Relaxed structures: MoBr3

One point defect at a time was put into MoBr3: Br vacancy (site 3 of 4); Mo vacancy; Cu interstitial. The perfect cell has 32 atoms. Its lattice was held, and the atoms relaxed.

MoBr3 (Pmmn), spin-polarized, relaxed in rVV10:
{"group": "Pmmn", "origin": 2, "cell": {"a": 6.125, "b": 11.377, "c": 6.575}, "sites": [["Br", "2a", 0.25, 0.25, 0.9077], ["Br", "2b", 0.25, 0.75, 0.4459], ["Br", "4e", 0.25, 0.0822, 0.4097], ["Br", "4e", 0.25, 0.594, 0.9136], ["Mo", "4f", 0.0239, 0.25, 0.2424]]}

A neutral Br vacancy (site 3 of 4) in MoBr3 (Pmmn), 32-atom cell, spin-polarized, relaxed in rVV10:
31
Lattice="-6.1247 0 -6.5752 6.1247 0 -6.5752 0 -11.377 0" pbc="T T T"
Br -0.104 -3.907 -12.621
Br 0.201 -7.466 -12.508
Br -0.001 -0.014 -12.546
Br 0.175 -5.707 -9.544
Br 0.004 -9.446 -9.25
Br 0.001 -1.896 -9.278
Mo -1.383 -11.366 -8.172
Mo 1.385 -11.365 -8.171
Br -3.015 -5.524 -7.292
Br -3.061 -1.763 -7.165
Br 3.057 -1.779 -7.164
Br -3.063 -9.593 -7.132
Br 3.062 -9.601 -7.127
Br 3.029 -5.848 -7.114
Br -0.008 -3.961 -6.006
Br 0.001 -0.024 -5.97
Br -0.2 -7.541 -5.895
Mo -1.798 -5.666 -4.983
Mo 4.51 -5.739 -4.972
Mo -4.249 -5.585 -5.031
Mo 1.604 -5.78 -4.945
Br -3.018 -3.584 -3.965
Br 3.078 -7.628 -3.858
Br 3.031 -3.886 -3.896
Br 3.063 -11.371 -3.646
Br -3.063 -11.293 -3.646
Br -0.174 -5.772 -2.917
Br -0.002 -9.455 -2.671
Br 0.002 -1.894 -2.705
Mo -1.388 -11.369 -1.592
Mo 1.385 -11.369 -1.593

A neutral Mo vacancy in MoBr3 (Pmmn), 32-atom cell, spin-polarized, relaxed in rVV10:
31
Lattice="-6.1247 0 -6.5752 6.1247 0 -6.5752 0 -11.377 0" pbc="T T T"
Br -0.051 -7.477 -12.589
Br -0.051 -3.9 -12.589
Br -0.007 0 -12.554
Mo -1.421 -5.688 -11.549
Br -0.068 -5.688 -9.476
Br -0.003 -9.458 -9.271
Br -0.003 -1.918 -9.271
Mo -1.386 0 -8.178
Mo 1.376 0 -8.183
Br -3.067 -9.602 -7.154
Br 3.052 -9.601 -7.165
Br -3.067 -1.775 -7.154
Br 3.052 -1.776 -7.165
Br -3.072 -5.688 -7.065
Br 3.123 -5.688 -7.133
Br -0.001 -7.432 -5.977
Br -0.001 -3.945 -5.977
Br -0.001 0 -5.979
Mo -1.826 -5.688 -4.973
Mo 1.721 -5.688 -4.97
Br 3.125 -7.563 -3.891
Br -3.096 -7.492 -3.922
Br -3.096 -3.885 -3.922
Br 3.125 -3.814 -3.891
Br -3.07 0 -3.655
Br 3.057 0 -3.651
Br 0.001 -5.688 -2.956
Br -0.001 -9.464 -2.692
Br -0.001 -1.913 -2.692
Mo -1.389 0 -1.606
Mo 1.376 0 -1.6

A neutral Cu interstitial in MoBr3 (Pmmn), 32-atom cell, spin-polarized, relaxed in rVV10:
33
Lattice="-6.1247 0 -6.5752 6.1247 0 -6.5752 0 -11.377 0" pbc="T T T"
Br -0.103 -7.51 -12.498
Br -0.124 -3.9 -12.511
Br -0.115 -0.024 -12.528
Mo 1.522 -5.698 -11.464
Br -0.083 -5.697 -9.373
Br -0.124 -1.854 -9.261
Br -0.083 -9.449 -9.189
Mo 1.339 -11.353 -8.166
Mo 4.599 -11.353 -8.166
Mo -1.526 -11.346 -8.099
Br 2.969 -1.934 -7.244
Br 2.969 -9.601 -7.074
Br -3.155 -5.716 -7.061
Br 2.97 -5.736 -7.055
Br -3.155 -1.783 -7.1
Br -3.155 -9.569 -7.038
Br -0.072 -0.024 -5.952
Br -0.081 -7.51 -5.922
Br -0.061 -3.9 -5.935
Mo -1.707 -5.698 -4.889
Mo 1.524 -5.73 -4.879
Mo 4.416 -5.73 -4.879
Cu 2.969 -1.864 -4.868
Br -3.155 -7.574 -3.797
Br 2.97 -7.595 -3.764
Br -3.155 -3.792 -3.841
Br -3.156 -11.35 -3.658
Br 2.969 -11.177 -3.67
Br 2.97 -3.879 -3.599
Br -0.101 -5.697 -2.797
Br -0.062 -1.854 -2.686
Br -0.103 -9.449 -2.614
Mo 1.34 -11.346 -1.524
